Relaxed structures: Cu2HgSiS4

In Cu2HgSiS4, a fraction x of the S atoms was replaced by Te. Every composition used one cell of 16 atoms with 8 of these sites, and the atoms and the lattice relaxed.

Cu2HgSiS4 (Pmn21), relaxed in HSE06 (VASP):
{"group": "Pmn2_1", "cell": {"a": 7.634, "b": 6.512, "c": 6.289}, "sites": [["Cu", "4b", 0.2484, 0.8251, 0.002], ["Hg", "2a", 0, 0.6512, 0.5024], ["S", "2a", 0, 0.2929, 0.3346], ["S", "2a", 0, 0.6369, 0.9072], ["S", "4b", 0.2223, 0.1617, 0.8698], ["Si", "2a", 0, 0.3197, 0.9958]]}

Cu2HgSiS4 (Pmn21), relaxed in PBEsol (Quantum ESPRESSO):
{"group": "Pmn2_1", "cell": {"a": 7.547, "b": 6.396, "c": 6.214}, "sites": [["Cu", "4b", 0.2487, 0.8273, 0.0014], ["Hg", "2a", 0, 0.6496, 0.5062], ["S", "2a", 0, 0.2863, 0.3397], ["S", "2a", 0, 0.6467, 0.9116], ["S", "4b", 0.225, 0.1577, 0.8641], ["Si", "2a", 0, 0.3195, 0.9952]]}

Cu4Hg2Si2Te3S5 (Pm), relaxed in PBEsol (Quantum ESPRESSO):
{"group": "Pm", "cell": {"a": 6.592, "b": 7.966, "c": 6.649, "beta": 90.15}, "sites": [["Cu", "2c", 0.0168, 0.2204, 0.1553], ["Cu", "2c", 0.5289, 0.2454, 0.8677], ["Hg", "1a", 0.5161, 0, 0.3354], ["Hg", "1b", 0.9842, 0.5, 0.6559], ["S", "1a", 0.9037, 0, 0.3458], ["S", "2c", 0.3569, 0.2723, 0.1585], ["S", "2c", 0.8653, 0.2165, 0.8415], ["Si", "1a", 0.9652, 0, 0.6699], ["Si", "1b", 0.4672, 0.5, 0.3019], ["Te", "1a", 0.345, 0, 0.7098], ["Te", "1b", 0.402, 0.5, 0.6728], ["Te", "1b", 0.8479, 0.5, 0.2624]]}

Cu4Hg2Si2Te3S5 (Pm), relaxed in r2SCAN (VASP):
{"group": "Pm", "cell": {"a": 6.647, "b": 8.069, "c": 6.683, "beta": 90.04}, "sites": [["Cu", "2c", 0.0143, 0.2247, 0.157], ["Cu", "2c", 0.5261, 0.2445, 0.8632], ["Hg", "1a", 0.5177, 0, 0.3413], ["Hg", "1b", 0.9921, 0.5, 0.6516], ["S", "1a", 0.9058, 0, 0.3504], ["S", "2c", 0.358, 0.276, 0.1605], ["S", "2c", 0.8649, 0.2134, 0.8382], ["Si", "1a", 0.9651, 0, 0.6721], ["Si", "1b", 0.4668, 0.5, 0.3005], ["Te", "1a", 0.3425, 0, 0.7111], ["Te", "1b", 0.4053, 0.5, 0.6709], ["Te", "1b", 0.8449, 0.5, 0.2643]]}

Cu4Hg2Si2Te5S3 (P1), relaxed in PBEsol (Quantum ESPRESSO):
16
Lattice="8.2744 -0.0467 -0.0074 -0.0388 6.9325 0.0158 -0.0062 0.0155 6.7235" pbc="T T T"
Cu 6.188 6.049 0.246
Cu 2.122 5.689 0.255
Te 0.062 1.943 2.357
S 2.281 5.722 2.471
S 5.919 5.91 2.484
Te 4.302 2.363 2.678
Cu 2.253 0.921 3.14
Si 4.116 4.86 3.172
Hg 7.913 4.415 3.399
Cu 6.297 0.937 3.58
Te 1.839 0.988 5.691
Te 4.201 5.029 5.708
S 6.318 1.102 5.832
Te 8.191 4.663 6.145
Si 8.05 2.161 6.554
Hg 4.052 2.427 6.637

Cu4Hg2Si2Te5S3 (P1), relaxed in r2SCAN (VASP):
16
Lattice="8.4224 -0.0305 -0.0212 -0.0257 6.9678 0.0012 -0.0176 0.0012 6.7724" pbc="T T T"
Cu 2.195 5.711 0.194
Cu 6.329 6.076 0.196
Te 0.067 1.922 2.361
S 2.417 5.765 2.448
S 6.022 5.925 2.479
Te 4.374 2.396 2.694
Cu 2.298 0.957 3.167
Si 4.216 4.904 3.166
Hg 7.937 4.363 3.456
Cu 6.411 0.973 3.581
Te 1.852 0.991 5.729
Te 4.302 5.06 5.708
S 6.468 1.137 5.873
Te 8.358 4.655 6.185
Si 8.198 2.149 6.594
Hg 3.993 2.495 6.717

Cu4Hg2Si2Te7S (P1), relaxed in PBEsol (Quantum ESPRESSO):
16
Lattice="8.4799 -0.0338 -0.0287 -0.0286 7.1745 -0.0134 -0.0237 -0.013 6.9173" pbc="T T T"
Hg 4.144 2.503 0.021
Te 8.453 1.98 2.417
Te 2.209 6.003 2.438
Te 6.195 6.131 2.481
Te 4.357 2.317 2.807
Cu 2.171 1.204 3.391
Hg 8.405 4.598 3.376
Si 4.227 4.788 3.361
Cu 6.443 1.171 3.808
Te 1.887 1.044 5.917
Te 4.286 5.076 5.897
S 6.509 1.171 6.04
Te 8.347 4.677 6.173
Si 8.265 2.196 6.786
Cu 2.058 5.829 6.817
Cu 6.38 6.24 6.82

Cu4Hg2Si2Te7S (P1), relaxed in r2SCAN (VASP):
16
Lattice="8.5724 -0.0425 -0.0365 -0.036 7.2252 -0.0022 -0.0301 -0.0022 6.9674" pbc="T T T"
Hg 4.003 2.588 0.084
Te 8.55 2.008 2.404
Te 2.255 6.041 2.47
Te 6.254 6.144 2.504
Te 4.396 2.361 2.852
Cu 2.187 1.221 3.399
Hg 8.504 4.631 3.411
Si 4.274 4.836 3.404
Cu 6.531 1.159 3.797
Te 1.874 1.053 5.946
Te 4.334 5.13 5.937
S 6.617 1.18 6.07
Te 8.457 4.677 6.223
Si 8.348 2.189 6.817
Cu 2.084 5.879 6.878
Cu 6.468 6.259 6.866

Cu2HgSiTe4 (Pmn21), relaxed in HSE06 (VASP):
{"group": "Pmn2_1", "cell": {"a": 8.644, "b": 7.373, "c": 7.079}, "sites": [["Cu", "4b", 0.2482, 0.8257, 0.0009], ["Hg", "2a", 0, 0.6524, 0.4993], ["Si", "2a", 0, 0.326, 0.9958], ["Te", "2a", 0, 0.2971, 0.3536], ["Te", "2a", 0, 0.6558, 0.899], ["Te", "4b", 0.2316, 0.1564, 0.867]]}

Cu2HgSiTe4 (Pmn21), relaxed in PBEsol (Quantum ESPRESSO):
{"group": "Pmn2_1", "cell": {"a": 8.595, "b": 7.29, "c": 7.014}, "sites": [["Cu", "4b", 0.2481, 0.8283, 0.0007], ["Hg", "2a", 0, 0.651, 0.4998], ["Si", "2a", 0, 0.3273, 0.9955], ["Te", "2a", 0, 0.2913, 0.3586], ["Te", "2a", 0, 0.6645, 0.901], ["Te", "4b", 0.234, 0.1542, 0.8636]]}
